Relaxed structures: InGaAl4N6

In InGaAl4N6, every In atom was replaced by B or Sc. Each began in the structure of InGaAl4N6, and the atoms and the lattice relaxed within its symmetry.

GaBAl4N6 (Cm), unstable to distortion according to a learned potential, relaxed in PBEsol (VASP):
{"group": "Cm", "cell": {"a": 11.098, "b": 3.037, "c": 7.246, "beta": 105.0}, "sites": [["Al", "2a", 0.0605, 0, 0.603], ["Al", "2a", 0.1123, 0, 0.2277], ["Al", "2a", 0.3863, 0, 0.2897], ["Al", "2a", 0.438, 0, 0.8788], ["B", "2a", 0.2792, 0.5, 0.5669], ["Ga", "2a", 0.2222, 0.5, 0.9408], ["N", "2a", 0.0911, 0.5, 0.0678], ["N", "2a", 0.1652, 0.5, 0.6656], ["N", "2a", 0.2638, 0, 0.4332], ["N", "2a", 0.3222, 0, 0.0243], ["N", "2a", 0.4159, 0.5, 0.7148], ["N", "2a", 0.4834, 0.5, 0.3474]]}
